Relaxed structures: TiTaNbC3

In TiTaNbC3, every Ti atom was replaced by V or Hf. Each began in the structure of TiTaNbC3, and the atoms and the lattice relaxed within its symmetry.

VTaNbC3 (I4mm), relaxed in PBEsol (VASP):
{"group": "I4mm", "cell": {"a": 3.084, "c": 13.091}, "sites": [["C", "2a", 0, 0, 0.1699], ["C", "2a", 0, 0, 0.4976], ["C", "2a", 0, 0, 0.8326], ["Nb", "2a", 0, 0, 0.9941], ["Ta", "2a", 0, 0, 0.6706], ["V", "2a", 0, 0, 0.3351]]}

VTaNbC3 (I4mm), relaxed in PBE (Quantum ESPRESSO):
{"group": "I4mm", "cell": {"a": 3.108, "c": 13.207}, "sites": [["C", "2a", 0, 0, 0.1697], ["C", "2a", 0, 0, 0.4979], ["C", "2a", 0, 0, 0.8325], ["Nb", "2a", 0, 0, 0.9935], ["Ta", "2a", 0, 0, 0.6711], ["V", "2a", 0, 0, 0.3353]]}

VTaNbC3 (I4mm), held on the lattice of TiTaNbC3, relaxed in PBEsol (VASP):
{"group": "I4mm", "cell": {"a": 3.115, "c": 13.186}, "sites": [["C", "2a", 0, 0, 0.1699], ["C", "2a", 0, 0, 0.4976], ["C", "2a", 0, 0, 0.8326], ["Nb", "2a", 0, 0, 0.9937], ["Ta", "2a", 0, 0, 0.671], ["V", "2a", 0, 0, 0.3352]]}

VTaNbC3 (I4mm), held on the lattice of TiTaNbC3, relaxed in PBE (Quantum ESPRESSO):
{"group": "I4mm", "cell": {"a": 3.14, "c": 13.294}, "sites": [["C", "2a", 0, 0, 0.1698], ["C", "2a", 0, 0, 0.4978], ["C", "2a", 0, 0, 0.8325], ["Nb", "2a", 0, 0, 0.9931], ["Ta", "2a", 0, 0, 0.6714], ["V", "2a", 0, 0, 0.3354]]}
